Relaxed structures: Ti

In pure Ti, one Ti atom in 36 (11-fold site) was replaced by Cr, Co or Pd. All runs used one cell of 36 atoms, in which the atoms and the lattice relaxed.

Cr substituting for Ti (11-fold site) in Ti (P6/mmm), 1 in 36, relaxed in r2SCAN:
{"group": "P-6m2", "cell": {"a": 9.118, "c": 8.425}, "sites": [["Cr", "1b", 0, 0, 0.5], ["Ti", "1c", "1/3", "2/3", 0], ["Ti", "1f", "2/3", "1/3", 0.5], ["Ti", "2g", 0, 0, 0.1773], ["Ti", "2h", "1/3", "2/3", 0.3344], ["Ti", "2i", "2/3", "1/3", 0.166], ["Ti", "3j", 0.3298, 0.1649, 0], ["Ti", "3k", 0.1624, 0.3248, 0.5], ["Ti", "3k", 0.5005, 0.0009, 0.5], ["Ti", "6n", 0.1676, 0.3352, 0.1668], ["Ti", "6n", 0.3326, 0.1663, 0.3338], ["Ti", "6n", 0.5005, 0.0011, 0.1667]]}

Cr substituting for Ti (11-fold site) in Ti (P6/mmm), 1 in 36, relaxed in PBEsol:
{"group": "P-6m2", "cell": {"a": 9.012, "c": 8.35}, "sites": [["Cr", "1b", 0, 0, 0.5], ["Ti", "1c", "1/3", "2/3", 0], ["Ti", "1f", "2/3", "1/3", 0.5], ["Ti", "2g", 0, 0, 0.1767], ["Ti", "2h", "1/3", "2/3", 0.3347], ["Ti", "2i", "2/3", "1/3", 0.1662], ["Ti", "3j", 0.3301, 0.1651, 0], ["Ti", "3k", 0.1618, 0.3236, 0.5], ["Ti", "3k", 0.5003, 0.0007, 0.5], ["Ti", "6n", 0.1677, 0.3353, 0.1668], ["Ti", "6n", 0.3322, 0.1661, 0.3337], ["Ti", "6n", 0.5005, 0.001, 0.1668]]}

Cr substituting for Ti (11-fold site) in Ti (P6/mmm), 1 in 36, relaxed in r2SCAN+rVV10:
{"group": "P-6m2", "cell": {"a": 9.092, "c": 8.403}, "sites": [["Cr", "1c", "1/3", "2/3", 0], ["Ti", "1a", 0, 0, 0], ["Ti", "1f", "2/3", "1/3", 0.5], ["Ti", "2g", 0, 0, 0.3339], ["Ti", "2h", "1/3", "2/3", 0.3228], ["Ti", "2i", "2/3", "1/3", 0.1656], ["Ti", "3j", 0.0084, 0.5042, 0], ["Ti", "3j", 0.3324, 0.1662, 0], ["Ti", "3k", 0.1685, 0.3369, 0.5], ["Ti", "6n", 0.1671, 0.3341, 0.1662], ["Ti", "6n", 0.3323, 0.1661, 0.3333], ["Ti", "6n", 0.5009, 0.0018, 0.3331]]}

Cr substituting for Ti (11-fold site) in Ti (P6/mmm), 1 in 36, relaxed in HSE06:
{"group": "P-6m2", "cell": {"a": 9.121, "c": 8.383}, "sites": [["Cr", "1b", 0, 0, 0.5], ["Ti", "1c", "1/3", "2/3", 0], ["Ti", "1f", "2/3", "1/3", 0.5], ["Ti", "2g", 0, 0, 0.1805], ["Ti", "2h", "1/3", "2/3", 0.3342], ["Ti", "2i", "2/3", "1/3", 0.1649], ["Ti", "3j", 0.3288, 0.1644, 0], ["Ti", "3k", 0.1632, 0.3263, 0.5], ["Ti", "3k", 0.5004, 0.0008, 0.5], ["Ti", "6n", 0.1669, 0.3337, 0.1671], ["Ti", "6n", 0.335, 0.1675, 0.3336], ["Ti", "6n", 0.5001, 0.0003, 0.1667]]}

Co substituting for Ti (11-fold site) in Ti (P6/mmm), 1 in 36, relaxed in r2SCAN:
{"group": "P3m1", "cell": {"a": 9.086, "c": 8.471}, "sites": [["Co", "1a", 0, 0, 0.0976], ["Ti", "1a", 0, 0, 0.4742], ["Ti", "1a", 0, 0, 0.819], ["Ti", "1b", "1/3", "2/3", 0.0083], ["Ti", "1b", "1/3", "2/3", 0.3356], ["Ti", "1b", "1/3", "2/3", 0.6728], ["Ti", "1c", "2/3", "1/3", 0.1674], ["Ti", "1c", "2/3", "1/3", 0.5018], ["Ti", "1c", "2/3", "1/3", 0.8361], ["Ti", "3d", 0.0022, 0.5011, 0.1705], ["Ti", "3d", 0.1559, 0.3118, 0.1777], ["Ti", "3d", 0.1668, 0.3335, 0.8413], ["Ti", "3d", 0.168, 0.336, 0.508], ["Ti", "3d", 0.33, 0.165, 0.0006], ["Ti", "3d", 0.3322, 0.1661, 0.3371], ["Ti", "3d", 0.3323, 0.1662, 0.6682], ["Ti", "3d", 0.5005, 0.001, 0.8356], ["Ti", "3d", 0.5006, 0.0012, 0.5026]]}

Co substituting for Ti (11-fold site) in Ti (P6/mmm), 1 in 36, relaxed in PBEsol:
{"group": "P3m1", "cell": {"a": 8.983, "c": 8.393}, "sites": [["Co", "1b", "1/3", "2/3", 0.9003], ["Ti", "1a", 0, 0, 0.1626], ["Ti", "1a", 0, 0, 0.4981], ["Ti", "1a", 0, 0, 0.8323], ["Ti", "1b", "1/3", "2/3", 0.1821], ["Ti", "1b", "1/3", "2/3", 0.5272], ["Ti", "1c", "2/3", "1/3", 0.3275], ["Ti", "1c", "2/3", "1/3", 0.6649], ["Ti", "1c", "2/3", "1/3", 0.9909], ["Ti", "3d", 0.0187, 0.5094, 0.8221], ["Ti", "3d", 0.1671, 0.3343, 0.3318], ["Ti", "3d", 0.1674, 0.3348, 0.6632], ["Ti", "3d", 0.1689, 0.3378, 0.9994], ["Ti", "3d", 0.3323, 0.1661, 0.498], ["Ti", "3d", 0.3326, 0.1663, 0.1649], ["Ti", "3d", 0.3347, 0.1674, 0.8297], ["Ti", "3d", 0.5002, 0.0005, 0.1581], ["Ti", "3d", 0.5014, 0.0028, 0.4916]]}

Co substituting for Ti (11-fold site) in Ti (P6/mmm), 1 in 36, relaxed in r2SCAN+rVV10:
{"group": "P3m1", "cell": {"a": 9.06, "c": 8.45}, "sites": [["Co", "1c", "2/3", "1/3", 0.9019], ["Ti", "1a", 0, 0, 0.3273], ["Ti", "1a", 0, 0, 0.6646], ["Ti", "1a", 0, 0, 0.9916], ["Ti", "1b", "1/3", "2/3", 0.1629], ["Ti", "1b", "1/3", "2/3", 0.4974], ["Ti", "1b", "1/3", "2/3", 0.8317], ["Ti", "1c", "2/3", "1/3", 0.1809], ["Ti", "1c", "2/3", "1/3", 0.5257], ["Ti", "3d", 0.1657, 0.3314, 0.8298], ["Ti", "3d", 0.1672, 0.3344, 0.1648], ["Ti", "3d", 0.1673, 0.3346, 0.4978], ["Ti", "3d", 0.3304, 0.1652, 0.492], ["Ti", "3d", 0.3331, 0.1665, 0.1587], ["Ti", "3d", 0.3542, 0.1771, 0.8223], ["Ti", "3d", 0.5005, 0.001, 0.3318], ["Ti", "3d", 0.5007, 0.0014, 0.663], ["Ti", "3d", 0.5017, 0.0034, 0.9993]]}

Co substituting for Ti (11-fold site) in Ti (P6/mmm), 1 in 36, relaxed in HSE06:
{"group": "P3m1", "cell": {"a": 9.079, "c": 8.446}, "sites": [["Co", "1a", 0, 0, 0.094], ["Ti", "1a", 0, 0, 0.4755], ["Ti", "1a", 0, 0, 0.8194], ["Ti", "1b", "1/3", "2/3", 0.0078], ["Ti", "1b", "1/3", "2/3", 0.3359], ["Ti", "1b", "1/3", "2/3", 0.6725], ["Ti", "1c", "2/3", "1/3", 0.1688], ["Ti", "1c", "2/3", "1/3", 0.504], ["Ti", "1c", "2/3", "1/3", 0.8359], ["Ti", "3d", 0.0031, 0.5016, 0.1703], ["Ti", "3d", 0.154, 0.3081, 0.1775], ["Ti", "3d", 0.166, 0.332, 0.8407], ["Ti", "3d", 0.1675, 0.3351, 0.5073], ["Ti", "3d", 0.3328, 0.1664, 0.6682], ["Ti", "3d", 0.3336, 0.1668, 0.0009], ["Ti", "3d", 0.3343, 0.1671, 0.3377], ["Ti", "3d", 0.5002, 0.0005, 0.8356], ["Ti", "3d", 0.5004, 0.0008, 0.5031]]}

Pd substituting for Ti (11-fold site) in Ti (P6/mmm), 1 in 36, relaxed in r2SCAN:
{"group": "P3m1", "cell": {"a": 9.118, "c": 8.481}, "sites": [["Pd", "1c", "2/3", "1/3", 0.8848], ["Ti", "1a", 0, 0, 0.1655], ["Ti", "1a", 0, 0, 0.5015], ["Ti", "1a", 0, 0, 0.8324], ["Ti", "1b", "1/3", "2/3", 0.3292], ["Ti", "1b", "1/3", "2/3", 0.6655], ["Ti", "1b", "1/3", "2/3", 0.9929], ["Ti", "1c", "2/3", "1/3", 0.1844], ["Ti", "1c", "2/3", "1/3", 0.5233], ["Ti", "3d", 0.0009, 0.5005, 0.1613], ["Ti", "3d", 0.0033, 0.5016, 0.4929], ["Ti", "3d", 0.1657, 0.3315, 0.8306], ["Ti", "3d", 0.1662, 0.3324, 0.4994], ["Ti", "3d", 0.1666, 0.3333, 0.1671], ["Ti", "3d", 0.3304, 0.1652, 0.0028], ["Ti", "3d", 0.3336, 0.1668, 0.3333], ["Ti", "3d", 0.336, 0.168, 0.6646], ["Ti", "3d", 0.5014, 0.0028, 0.8234]]}

Pd substituting for Ti (11-fold site) in Ti (P6/mmm), 1 in 36, relaxed in PBEsol:
{"group": "P3m1", "cell": {"a": 9.016, "c": 8.399}, "sites": [["Pd", "1a", 0, 0, 0.1197], ["Ti", "1a", 0, 0, 0.4761], ["Ti", "1a", 0, 0, 0.8154], ["Ti", "1b", "1/3", "2/3", 0.0075], ["Ti", "1b", "1/3", "2/3", 0.3345], ["Ti", "1b", "1/3", "2/3", 0.6707], ["Ti", "1c", "2/3", "1/3", 0.1668], ["Ti", "1c", "2/3", "1/3", 0.4981], ["Ti", "1c", "2/3", "1/3", 0.8353], ["Ti", "3d", 0.1664, 0.3327, 0.1767], ["Ti", "3d", 0.1674, 0.3348, 0.8391], ["Ti", "3d", 0.1684, 0.3369, 0.5073], ["Ti", "3d", 0.3307, 0.1654, 0.3348], ["Ti", "3d", 0.3328, 0.1664, 0.6666], ["Ti", "3d", 0.3353, 0.1676, 0.997], ["Ti", "3d", 0.5, 0.0001, 0.8326], ["Ti", "3d", 0.5004, 0.0008, 0.5004], ["Ti", "3d", 0.501, 0.0021, 0.169]]}

Pd substituting for Ti (11-fold site) in Ti (P6/mmm), 1 in 36, relaxed in r2SCAN+rVV10:
{"group": "P3m1", "cell": {"a": 9.092, "c": 8.457}, "sites": [["Pd", "1a", 0, 0, 0.1159], ["Ti", "1a", 0, 0, 0.4766], ["Ti", "1a", 0, 0, 0.8156], ["Ti", "1b", "1/3", "2/3", 0.0071], ["Ti", "1b", "1/3", "2/3", 0.3345], ["Ti", "1b", "1/3", "2/3", 0.6708], ["Ti", "1c", "2/3", "1/3", 0.1675], ["Ti", "1c", "2/3", "1/3", 0.4985], ["Ti", "1c", "2/3", "1/3", 0.8346], ["Ti", "3d", 0.1654, 0.3308, 0.1766], ["Ti", "3d", 0.1671, 0.3343, 0.8387], ["Ti", "3d", 0.1683, 0.3366, 0.5071], ["Ti", "3d", 0.3305, 0.1653, 0.3352], ["Ti", "3d", 0.333, 0.1665, 0.6667], ["Ti", "3d", 0.3361, 0.168, 0.9973], ["Ti", "3d", 0.5, 0.0001, 0.833], ["Ti", "3d", 0.5005, 0.0009, 0.5006], ["Ti", "3d", 0.501, 0.0019, 0.1693]]}

Pd substituting for Ti (11-fold site) in Ti (P6/mmm), 1 in 36, relaxed in HSE06:
{"group": "P3m1", "cell": {"a": 9.109, "c": 8.458}, "sites": [["Pd", "1c", "2/3", "1/3", 0.1083], ["Ti", "1a", 0, 0, 0.007], ["Ti", "1a", 0, 0, 0.3351], ["Ti", "1a", 0, 0, 0.6705], ["Ti", "1b", "1/3", "2/3", 0.1687], ["Ti", "1b", "1/3", "2/3", 0.4995], ["Ti", "1b", "1/3", "2/3", 0.8325], ["Ti", "1c", "2/3", "1/3", 0.4779], ["Ti", "1c", "2/3", "1/3", 0.8147], ["Ti", "3d", 0.0006, 0.5003, 0.6668], ["Ti", "3d", 0.0071, 0.5036, 0.9973], ["Ti", "3d", 0.1662, 0.3324, 0.8335], ["Ti", "3d", 0.1668, 0.3337, 0.5012], ["Ti", "3d", 0.1671, 0.3342, 0.1702], ["Ti", "3d", 0.3312, 0.1656, 0.5066], ["Ti", "3d", 0.3344, 0.1672, 0.8382], ["Ti", "3d", 0.3386, 0.1693, 0.1767], ["Ti", "3d", 0.5008, 0.0016, 0.3363]]}
